Relaxed structures: RbNiBr3

One point defect at a time was put into RbNiBr3: Ni vacancy; F interstitial. The perfect cell has 30 atoms. Its lattice was held, and the atoms relaxed.

RbNiBr3 (P63/mmc), spin-polarized, not the ground state, relaxed in r2SCAN:
{"group": "P6_3/mmc", "cell": {"a": 7.375, "c": 6.23}, "sites": [["Br", "6h", 0.1586, 0.3173, 0.25], ["Ni", "2a", 0, 0, 0], ["Rb", "2d", "1/3", "2/3", 0.75]]}

RbNiBr3 (P63/mmc), spin-polarized, not the ground state, relaxed in r2SCAN+rVV10:
{"group": "P6_3/mmc", "cell": {"a": 7.266, "c": 6.156}, "sites": [["Br", "6h", 0.161, 0.3221, 0.25], ["Ni", "2a", 0, 0, 0], ["Rb", "2d", "1/3", "2/3", 0.75]]}

A neutral Ni vacancy in RbNiBr3 (P63/mmc), 30-atom cell, spin-polarized, not the ground state, relaxed in r2SCAN:
{"group": "R-3", "cell": {"a": 12.773, "c": 18.691}, "sites": [["Br", "18f", 0.0001, 0.8375, 0.4041], ["Br", "18f", 0.001, 0.1569, 0.2473], ["Br", "18f", 0.0014, 0.1589, 0.9175], ["Ni", "3a", 0, 0, 0], ["Ni", "6c", 0, 0, 0.1649], ["Ni", "6c", 0, 0, 0.3338], ["Rb", "18f", 0.0018, 0.323, 0.4158]]}

A neutral Ni vacancy in RbNiBr3 (P63/mmc), 30-atom cell, spin-polarized, not the ground state, relaxed in PBEsol:
{"group": "R-3", "cell": {"a": 12.546, "c": 18.392}, "sites": [["Br", "18f", 0.0001, 0.1634, 0.5985], ["Br", "18f", 0.0003, 0.1566, 0.2455], ["Br", "18f", 0.0012, 0.1585, 0.918], ["Ni", "3a", 0, 0, 0], ["Ni", "6c", 0, 0, 0.164], ["Ni", "6c", 0, 0, 0.3306], ["Rb", "18f", 0.0025, 0.3215, 0.4159]]}

A neutral Ni vacancy in RbNiBr3 (P63/mmc), 30-atom cell, spin-polarized, not the ground state, relaxed in r2SCAN+rVV10:
{"group": "R-3", "cell": {"a": 12.585, "c": 18.468}, "sites": [["Br", "18f", 0.0004, 0.8356, 0.4061], ["Br", "18f", 0.0012, 0.1592, 0.2483], ["Br", "18f", 0.0019, 0.1615, 0.9171], ["Ni", "3a", 0, 0, 0], ["Ni", "6c", 0, 0, 0.1656], ["Ni", "6c", 0, 0, 0.3353], ["Rb", "18f", 0.0011, 0.3243, 0.4168]]}

A neutral F interstitial in RbNiBr3 (P63/mmc), 30-atom cell, spin-polarized, not the ground state, relaxed in r2SCAN:
{"group": "P-1", "cell": {"a": 9.654, "b": 9.654, "c": 9.654, "alpha": 82.83, "beta": 82.83, "gamma": 82.83}, "sites": [["Br", "2i", 0.0792, 0.2451, 0.9261], ["Br", "2i", 0.0793, 0.915, 0.7588], ["Br", "2i", 0.0826, 0.4128, 0.2569], ["Br", "2i", 0.2299, 0.9313, 0.0833], ["Br", "2i", 0.2458, 0.0953, 0.4083], ["Br", "2i", 0.258, 0.419, 0.5766], ["Br", "2i", 0.3957, 0.2699, 0.0981], ["Br", "2i", 0.4121, 0.5848, 0.2613], ["Br", "2i", 0.429, 0.7384, 0.5874], ["F", "1d", 0.5, 0, 0], ["Ni", "1a", 0, 0, 0], ["Ni", "1h", 0.5, 0.5, 0.5], ["Ni", "2i", 0.1621, 0.1726, 0.1682], ["Ni", "2i", 0.3271, 0.342, 0.335], ["Rb", "2i", 0.0834, 0.7531, 0.4163], ["Rb", "2i", 0.2526, 0.5858, 0.9173], ["Rb", "2i", 0.4185, 0.0772, 0.7529]]}

A neutral F interstitial in RbNiBr3 (P63/mmc), 30-atom cell, spin-polarized, not the ground state, relaxed in PBEsol:
{"group": "P-1", "cell": {"a": 9.49, "b": 9.49, "c": 9.49, "alpha": 82.76, "beta": 82.76, "gamma": 82.76}, "sites": [["Br", "2i", 0.0653, 0.9184, 0.7711], ["Br", "2i", 0.0854, 0.2397, 0.9197], ["Br", "2i", 0.0972, 0.4082, 0.2439], ["Br", "2i", 0.2449, 0.9252, 0.0778], ["Br", "2i", 0.2617, 0.4119, 0.5697], ["Br", "2i", 0.2709, 0.0991, 0.3939], ["Br", "2i", 0.4137, 0.2571, 0.081], ["Br", "2i", 0.4144, 0.7382, 0.5888], ["Br", "2i", 0.4206, 0.5779, 0.2585], ["F", "1b", 0, 0, 0.5], ["Ni", "1a", 0, 0, 0], ["Ni", "1h", 0.5, 0.5, 0.5], ["Ni", "2i", 0.174, 0.1674, 0.161], ["Ni", "2i", 0.3439, 0.3356, 0.3255], ["Rb", "2i", 0.0764, 0.7532, 0.4191], ["Rb", "2i", 0.2467, 0.5838, 0.9161], ["Rb", "2i", 0.4143, 0.0822, 0.7465]]}

A neutral F interstitial in RbNiBr3 (P63/mmc), 30-atom cell, spin-polarized, not the ground state, relaxed in r2SCAN+rVV10:
{"group": "P-1", "cell": {"a": 9.523, "b": 9.523, "c": 9.523, "alpha": 82.72, "beta": 82.72, "gamma": 82.72}, "sites": [["Br", "2i", 0.0804, 0.9153, 0.7561], ["Br", "2i", 0.0814, 0.2466, 0.9235], ["Br", "2i", 0.0821, 0.4144, 0.2559], ["Br", "2i", 0.2319, 0.9269, 0.0829], ["Br", "2i", 0.248, 0.0918, 0.41], ["Br", "2i", 0.2556, 0.4182, 0.5788], ["Br", "2i", 0.4002, 0.2697, 0.0958], ["Br", "2i", 0.4129, 0.5872, 0.2588], ["Br", "2i", 0.4252, 0.7409, 0.5874], ["F", "1d", 0.5, 0, 0], ["Ni", "1a", 0, 0, 0], ["Ni", "1h", 0.5, 0.5, 0.5], ["Ni", "2i", 0.1643, 0.1713, 0.1675], ["Ni", "2i", 0.3285, 0.3418, 0.3348], ["Rb", "2i", 0.0828, 0.7533, 0.4168], ["Rb", "2i", 0.2517, 0.5864, 0.9174], ["Rb", "2i", 0.4171, 0.078, 0.7501]]}
